Crystal record: Sr2CN2ClBr (Cm)

The starting structure is a calculated one from the Open Quantum Materials Database.

Method
The geometry is from HSE06 (our DFT code, 420 eV cutoff) under symmetry constraints. Values from r2SCAN (our DFT code) and the machine-learned potential MACE-MPA-0 follow a separate relaxation.

Computing times, on virtual CPUs of a shared AMD EPYC server
Method | k-points | One run
HSE06 (our DFT code) | 7×7×4 | 2 min on 2 CPUs
r2SCAN (our DFT code) | 7×7×4 | 67 s on 1 CPU
rSCAN (VASP) | 7×7×4 | not given
OFR2 (VASP) | 7×7×4 | not given
DD-r2SCANH (VASP) | 4×4×2 | not given
MACE-MPA-0 | n/a | under 1 s on 1 CPU
One run is the wall time to compute the 7-atom cell from scratch, at fixed geometry with those k-points, plus any analysis of its bands, orbitals and charges, which differs between methods. One run of DD-r2SCANH (VASP) leaves out the run for its permittivity.

The formation energy's elemental references include the Br2 molecule and diamond-cubic C.

Structure
data_Sr2CN2ClBr
_symmetry_space_group_name_H-M 'Cm'
_symmetry_Int_Tables_number 8
_cell_length_a 9.783
_cell_length_b 4.31
_cell_length_c 7.484
_cell_angle_alpha 90
_cell_angle_beta 97.26
_cell_angle_gamma 90
loop_
_atom_site_label
_atom_site_fract_x
_atom_site_fract_y
_atom_site_fract_z
C1 0.6813 0 0.7795
N1 0.5666 0 0.8294
N2 0.796 0 0.7303
Cl1 0.0497 0 0.4324
Br1 0.31 0 0.1361
Sr1 0.9991 0 0.9985
Sr2 0.3649 0 0.5604

Stability
At 0 K, HSE06 finds no imaginary vibration at the zone centre.

Properties
Property | HSE06 | r2SCAN | MACE-MPA-0
Band gap (eV) | 5.33 | 4.68 | n/a
Formation energy (eV/atom) | −1.607 | −1.767 | −1.624
Volume per atom (Å³) | 22.36 | 22.19 | 22.59
Bulk modulus (GPa) | n/a | n/a | 42
Harmonic-mean electron mass (m_e) | n/a | 0.457 | n/a
Shear modulus (GPa) | n/a | n/a | 17

In HSE06 the gap is indirect. The hybrid DD-r2SCANH in the program VASP disagrees on the band gap, giving 6.84 eV.